Relaxed structures: GeC

The crystal structure of GeC was changed from P63/mmc to rocksalt or zinc blende. The composition was held, and the atoms and the lattice relaxed within each structure's symmetry.

GeC (P63/mmc), unstable to distortion according to a learned potential, relaxed in PBE+D3(BJ) (GPAW):
{"group": "P6_3/mmc", "cell": {"a": 3.245, "c": 6.933}, "sites": [["C", "2c", "1/3", "2/3", 0.25], ["Ge", "2b", 0, 0, 0.25]]}

GeC (P63/mmc), unstable to distortion according to a learned potential, relaxed in LDA (CP2K):
{"group": "P6_3/mmc", "cell": {"a": 3.171, "c": 7.035}, "sites": [["C", "2c", "1/3", "2/3", 0.25], ["Ge", "2b", 0, 0, 0.25]]}

GeC (Fm-3m), relaxed in PBE+D3(BJ) (GPAW):
{"group": "Fm-3m", "cell": {"a": 4.342}, "sites": [["C", "4b", 0, 0, 0.5], ["Ge", "4a", 0, 0, 0]]}

GeC (Fm-3m), relaxed in r2SCAN+rVV10 (VASP):
{"group": "Fm-3m", "cell": {"a": 4.335}, "sites": [["C", "4b", 0, 0, 0.5], ["Ge", "4a", 0, 0, 0]]}

GeC (Fm-3m), relaxed in LDA (CP2K):
{"group": "Fm-3m", "cell": {"a": 4.288}, "sites": [["C", "4b", 0, 0, 0.5], ["Ge", "4a", 0, 0, 0]]}

GeC (F-43m), relaxed in PBE+D3(BJ) (GPAW):
{"group": "F-43m", "cell": {"a": 4.586}, "sites": [["C", "4d", 0.25, 0.25, 0.75], ["Ge", "4a", 0, 0, 0]]}

GeC (F-43m), relaxed in r2SCAN+rVV10 (VASP):
{"group": "F-43m", "cell": {"a": 4.562}, "sites": [["C", "4d", 0.25, 0.25, 0.75], ["Ge", "4a", 0, 0, 0]]}
